Crystal record: Zn3CdSe4O12 (P-1)

This crystal was modelled from CdSeO3 (Pnma) by replacing 75% of the Cd by Zn in an ordered pattern.

Structure relaxed by PBEsol in the program Quantum ESPRESSO. Also run on that structure: the hybrid HSE06 (VASP). Relaxed separately: the machine-learned potential SevenNet-0.

Computing times, on virtual CPUs of a shared server
Method | k-points | One run
PBEsol (Quantum ESPRESSO) | 3×3×4 | 2.5 min on 8 CPUs
r2SCAN (VASP) | 3×3×4 | not given
HSE06 (VASP) | 2×2×2 | not given
SevenNet-0 | n/a | under 1 s on 1 CPU
One run is the wall time to compute the 20-atom cell from scratch, at fixed geometry with those k-points, plus any analysis of its bands, orbitals and charges, which differs between methods.

The HSE06 k-mesh misses a band edge, which was reached by a step of 0.22 eV along the PBEsol bands. In PBEsol, the conduction edge lies off the points of symmetry and was only roughly located, which at times puts the electron mass 10% or more off.

Property | Method and value
Band gap (eV) | PBEsol gives 3.41, HSE06 gives 5.00
Formation energy (eV/atom) | PBEsol gives −1.089, SevenNet-0 gives −1.048
Volume per atom (Å³) | PBEsol gives 11.84, SevenNet-0 gives 12.63
Bulk modulus (GPa) | SevenNet-0 gives 70
Harmonic-mean electron mass (m_e) | PBEsol gives 0.640

In PBEsol the gap is indirect; the valence edge is mainly O p.

At 0 K, SevenNet-0 finds no imaginary vibration in a supercell of 80 atoms. Its PBEsol energy of mixing from CdSeO3 and ZnSeO3 in the Pnma structure is +5 meV/atom.

data_Zn3CdSe4O12
_symmetry_space_group_name_H-M 'P-1'
_symmetry_Int_Tables_number 2
_cell_length_a 5.085
_cell_length_b 5.993
_cell_length_c 7.773
_cell_angle_alpha 90.7
_cell_angle_beta 90.28
_cell_angle_gamma 90.68
loop_
_atom_site_label
_atom_site_fract_x
_atom_site_fract_y
_atom_site_fract_z
O1 0.637 0.1883 0.5707
O2 0.1429 0.3199 0.4231
O3 0.1513 0.3361 0.0838
O4 0.3843 0.8094 0.0873
O5 0.18 0.0794 0.7318
O6 0.6891 0.4166 0.2493
Se1 0.5143 0.0271 0.738
Se2 0.0199 0.4847 0.2571
Zn1 0 0 0.5
Zn2 0.5 0.5 0.5
Zn3 0.5 0.5 0
Cd1 0 0 0